Relaxed structures: La3CuSnSe7

In La3CuSnSe7, every La atom was replaced by Y or Nd. Each began in the structure of La3CuSnSe7, and the atoms and the lattice relaxed within its symmetry.

La3CuSnSe7 (P63), relaxed in HSE06 (our DFT code):
{"group": "P6_3", "cell": {"a": 10.772, "c": 6.326}, "sites": [["Cu", "2a", 0, 0, 0.0392], ["La", "6c", 0.1338, 0.7785, 0.9998], ["Se", "2b", "1/3", "2/3", 0.8126], ["Se", "6c", 0.089, 0.5146, 0.2519], ["Se", "6c", 0.0971, 0.8431, 0.5255], ["Sn", "2b", "1/3", "2/3", 0.4194]]}

La3CuSnSe7 (P63), relaxed in LDA (CP2K):
{"group": "P6_3", "cell": {"a": 10.606, "c": 6.168}, "sites": [["Cu", "2a", 0, 0, 0.0294], ["La", "6c", 0.1344, 0.7792, 0.0019], ["Se", "2b", "1/3", "2/3", 0.8228], ["Se", "6c", 0.085, 0.5135, 0.2547], ["Se", "6c", 0.0974, 0.8427, 0.5191], ["Sn", "2b", "1/3", "2/3", 0.4237]]}

Y3CuSnSe7 (P63), relaxed in HSE06 (our DFT code):
{"group": "P6_3", "cell": {"a": 10.194, "c": 6.474}, "sites": [["Cu", "2a", 0, 0, 0.0903], ["Se", "2b", "1/3", "2/3", 0.7994], ["Se", "6c", 0.0807, 0.5202, 0.2297], ["Se", "6c", 0.1177, 0.8527, 0.5566], ["Sn", "2b", "1/3", "2/3", 0.4107], ["Y", "6c", 0.1523, 0.794, 0.9812]]}

Y3CuSnSe7 (P63), relaxed in PBEsol (VASP):
{"group": "P6_3", "cell": {"a": 10.153, "c": 6.258}, "sites": [["Cu", "2a", 0, 0, 0.067], ["Se", "2b", "1/3", "2/3", 0.8185], ["Se", "6c", 0.0768, 0.5137, 0.2337], ["Se", "6c", 0.1118, 0.8472, 0.5436], ["Sn", "2b", "1/3", "2/3", 0.4177], ["Y", "6c", 0.1449, 0.7885, 0.9892]]}

Y3CuSnSe7 (P63), relaxed in LDA (CP2K):
{"group": "P6_3", "cell": {"a": 10.091, "c": 6.147}, "sites": [["Cu", "2a", 0, 0, 0.0636], ["Se", "2b", "1/3", "2/3", 0.8209], ["Se", "6c", 0.0775, 0.5133, 0.2352], ["Se", "6c", 0.1107, 0.8459, 0.5401], ["Sn", "2b", "1/3", "2/3", 0.4189], ["Y", "6c", 0.1433, 0.7872, 0.9912]]}

Y3CuSnSe7 (P63), held on the lattice of La3CuSnSe7, relaxed in HSE06 (our DFT code):
{"group": "P6_3", "cell": {"a": 10.765, "c": 6.335}, "sites": [["Cu", "2a", 0, 0, 0.081], ["Se", "2b", "1/3", "2/3", 0.8001], ["Se", "6c", 0.0912, 0.5138, 0.2244], ["Se", "6c", 0.1091, 0.8532, 0.5589], ["Sn", "2b", "1/3", "2/3", 0.4041], ["Y", "6c", 0.1384, 0.7826, 0.9892]]}

Y3CuSnSe7 (P63), held on the lattice of La3CuSnSe7, relaxed in LDA (CP2K):
{"group": "P6_3", "cell": {"a": 10.606, "c": 6.166}, "sites": [["Cu", "2a", 0, 0, 0.0607], ["Se", "2b", "1/3", "2/3", 0.817], ["Se", "6c", 0.0879, 0.5099, 0.2298], ["Se", "6c", 0.1026, 0.8471, 0.5456], ["Sn", "2b", "1/3", "2/3", 0.4133], ["Y", "6c", 0.1331, 0.7797, 0.9953]]}
